Relaxed structures: C

A uniaxial stress strained pure C along [110]. Positive strain is tensile. The atoms and the rest of the lattice relaxed, so that the only stress is the imposed one.

C (Fd-3m), relaxed in AM05 (Quantum ESPRESSO):
{"group": "Fd-3m", "origin": 2, "cell": {"a": 3.552}, "sites": [["C", "8a", 0.125, 0.125, 0.125]]}

C (Fd-3m), -0.5% uniaxial strain along [110], relaxed in r2SCAN (VASP):
{"group": "Imma", "cell": {"a": 2.507, "b": 2.52, "c": 3.565}, "sites": [["C", "4e", 0, 0.25, 0.375]]}

C (Fd-3m), -0.5% uniaxial strain along [110], relaxed in PBEsol (GPAW):
{"group": "Imma", "cell": {"a": 2.499, "b": 2.511, "c": 3.553}, "sites": [["C", "4e", 0, 0.25, 0.3751]]}

C (Fd-3m), -0.5% uniaxial strain along [110], relaxed in AM05 (Quantum ESPRESSO):
{"group": "Imma", "cell": {"a": 2.499, "b": 2.512, "c": 3.554}, "sites": [["C", "4e", 0, 0.25, 0.3751]]}

C (Fd-3m), -1% uniaxial strain along [110], relaxed in r2SCAN (VASP):
{"group": "Imma", "cell": {"a": 2.494, "b": 2.52, "c": 3.567}, "sites": [["C", "4e", 0, 0.25, 0.3751]]}

C (Fd-3m), -1% uniaxial strain along [110], relaxed in PBEsol (GPAW):
{"group": "Imma", "cell": {"a": 2.486, "b": 2.511, "c": 3.556}, "sites": [["C", "4e", 0, 0.25, 0.3752]]}

C (Fd-3m), -1% uniaxial strain along [110], relaxed in AM05 (Quantum ESPRESSO):
{"group": "Imma", "cell": {"a": 2.486, "b": 2.512, "c": 3.556}, "sites": [["C", "4e", 0, 0.25, 0.3752]]}

C (Fd-3m), -1.5% uniaxial strain along [110], relaxed in r2SCAN (VASP):
{"group": "Imma", "cell": {"a": 2.482, "b": 2.52, "c": 3.569}, "sites": [["C", "4e", 0, 0.25, 0.3752]]}

C (Fd-3m), -1.5% uniaxial strain along [110], relaxed in PBEsol (GPAW):
{"group": "Imma", "cell": {"a": 2.473, "b": 2.511, "c": 3.558}, "sites": [["C", "4e", 0, 0.25, 0.3753]]}

C (Fd-3m), -1.5% uniaxial strain along [110], relaxed in AM05 (Quantum ESPRESSO):
{"group": "Imma", "cell": {"a": 2.474, "b": 2.512, "c": 3.559}, "sites": [["C", "4e", 0, 0.25, 0.3753]]}

C (Fd-3m), -1.5% uniaxial strain along [110], other dimensions held, relaxed in r2SCAN (VASP):
{"group": "Imma", "cell": {"a": 2.482, "b": 2.52, "c": 3.563}, "sites": [["C", "4e", 0, 0.25, 0.3752]]}

C (Fd-3m), -1.5% uniaxial strain along [110], other dimensions held, relaxed in PBEsol (GPAW):
{"group": "Imma", "cell": {"a": 2.473, "b": 2.511, "c": 3.551}, "sites": [["C", "4e", 0, 0.25, 0.3753]]}

C (Fd-3m), -1.5% uniaxial strain along [110], other dimensions held, relaxed in AM05 (Quantum ESPRESSO):
{"group": "Imma", "cell": {"a": 2.474, "b": 2.512, "c": 3.552}, "sites": [["C", "4e", 0, 0.25, 0.3753]]}
